Crystal record: NaSr3PbB3N6 (R-3m)

This crystal was derived from NaSr4B3N6 (Im-3m) by replacing 25% of the Sr by Pb in an ordered pattern.

How was it computed?
We optimised the atoms and lattice with plane-wave r2SCAN in our DFT code, keeping the symmetry. For comparison we relaxed it with the hybrid HSE06 (our DFT code) and PBEsol (our DFT code).

Computing times, on virtual CPUs of a shared AMD EPYC server
Method | k-points | One run
r2SCAN (our DFT code) | 6×6×6 | 79 s on 1 CPU
PBEsol (our DFT code) | 6×6×6 | 42 s on 1 CPU
SCAN (VASP) | 6×6×6 | not given
mTASK (VASP) | 6×6×6 | not given
HSE06 (our DFT code) | 6×6×6 | 69 s on 6 CPUs
One run is the wall time to compute the 14-atom cell from scratch, at fixed geometry with those k-points, plus any analysis of its bands, orbitals and charges, which differs between methods.

A machine-learned potential finds that this structure, once disturbed, distorts and gains at least 8 meV per atom. Spin-orbit coupling is left out of the properties listed below, though the crystal holds Pb.

Where are the atoms?
The crystal is trigonal (R-3m). Its primitive cell in POSCAR format:
NaSr3PbB3N6
1.0
-3.7499 3.7727 3.7727
3.7727 -3.7499 3.7727
3.7727 3.7727 -3.7499
B N Na Pb Sr
3 6 1 1 3
Direct
0 0.5 0.5
0.5 0 0.5
0.5 0.5 0
0.9915 0.3183 0.3183
0.0085 0.6817 0.6817
0.3183 0.9915 0.3183
0.6817 0.0085 0.6817
0.3183 0.3183 0.9915
0.6817 0.6817 0.0085
0 0 0
0.5 0.5 0.5
0.5 0 0
0 0 0.5
0 0.5 0

What does the calculation predict?
Property | r2SCAN | HSE06 | PBEsol
Band gap (eV) | 2.02 | 2.50 | 1.65
Formation energy (eV/atom) | −0.995 | −0.825 | −0.864
Volume per atom (Å³) | 15.34 | 15.35 | 15.04
Bulk modulus (GPa) | 80 | 78 | 80
Harmonic-mean electron mass (m_e) | 0.617 | 0.594 | 0.605

In r2SCAN the gap is indirect; the valence edge is mainly N p.

What is known of its stability?
At 0 K, PBEsol finds it unstable, with imaginary vibration at the zone centre (down to 74i cm⁻¹).